Relaxed structures: HfZrV2Ge2

In HfZrV2Ge2, every V atom was replaced by Ta or W. Each began in the structure of HfZrV2Ge2, and the atoms and the lattice relaxed within its symmetry.

HfZrV2Ge2 (I4mm), relaxed in HSE06:
{"group": "I4mm", "cell": {"a": 3.703, "c": 14.47}, "sites": [["Ge", "2a", 0, 0, 0.1963], ["Ge", "2a", 0, 0, 0.4491], ["Hf", "2a", 0, 0, 0.9997], ["V", "4b", 0, 0.5, 0.3229], ["Zr", "2a", 0, 0, 0.6452]]}

HfZrTa2Ge2 (I4mm), relaxed in r2SCAN+SOC:
{"group": "I4mm", "cell": {"a": 3.865, "c": 14.795}, "sites": [["Ge", "2a", 0, 0, 0.1879], ["Ge", "2a", 0, 0, 0.4575], ["Hf", "2a", 0, 0, 0.9986], ["Ta", "4b", 0, 0.5, 0.3231], ["Zr", "2a", 0, 0, 0.646]]}

HfZrW2Ge2 (I4mm), unstable to distortion according to a learned potential, relaxed in PBEsol:
{"group": "I4mm", "cell": {"a": 3.827, "c": 14.167}, "sites": [["Ge", "2a", 0, 0, 0.1881], ["Ge", "2a", 0, 0, 0.4574], ["Hf", "2a", 0, 0, 0.9919], ["W", "4b", 0, 0.5, 0.3231], ["Zr", "2a", 0, 0, 0.6526]]}

HfZrW2Ge2 (I4mm), unstable to distortion according to a learned potential, relaxed in r2SCAN+SOC:
{"group": "I4mm", "cell": {"a": 3.86, "c": 14.203}, "sites": [["Ge", "2a", 0, 0, 0.1882], ["Ge", "2a", 0, 0, 0.4572], ["Hf", "2a", 0, 0, 0.9908], ["W", "4b", 0, 0.5, 0.3232], ["Zr", "2a", 0, 0, 0.6536]]}

HfZrW2Ge2 (I4mm), unstable to distortion according to a learned potential, relaxed in HSE06:
{"group": "I4mm", "cell": {"a": 3.85, "c": 14.213}, "sites": [["Ge", "2a", 0, 0, 0.1887], ["Ge", "2a", 0, 0, 0.4567], ["Hf", "2a", 0, 0, 0.9916], ["W", "4b", 0, 0.5, 0.323], ["Zr", "2a", 0, 0, 0.6531]]}

HfZrW2Ge2 (I4mm), held on the lattice of HfZrV2Ge2, relaxed in r2SCAN:
{"group": "I4mm", "cell": {"a": 3.72, "c": 14.44}, "sites": [["Ge", "2a", 0, 0, 0.1881], ["Ge", "2a", 0, 0, 0.4575], ["Hf", "2a", 0, 0, 0.9968], ["W", "4b", 0, 0.5, 0.3231], ["Zr", "2a", 0, 0, 0.6477]]}

HfZrW2Ge2 (I4mm), held on the lattice of HfZrV2Ge2, relaxed in PBEsol:
{"group": "I4mm", "cell": {"a": 3.69, "c": 14.343}, "sites": [["Ge", "2a", 0, 0, 0.1878], ["Ge", "2a", 0, 0, 0.4577], ["Hf", "2a", 0, 0, 0.9975], ["W", "4b", 0, 0.5, 0.323], ["Zr", "2a", 0, 0, 0.6472]]}

HfZrW2Ge2 (I4mm), held on the lattice of HfZrV2Ge2, relaxed in r2SCAN+SOC:
{"group": "I4mm", "cell": {"a": 3.719, "c": 14.438}, "sites": [["Ge", "2a", 0, 0, 0.1883], ["Ge", "2a", 0, 0, 0.4573], ["Hf", "2a", 0, 0, 0.9967], ["W", "4b", 0, 0.5, 0.3231], ["Zr", "2a", 0, 0, 0.6478]]}
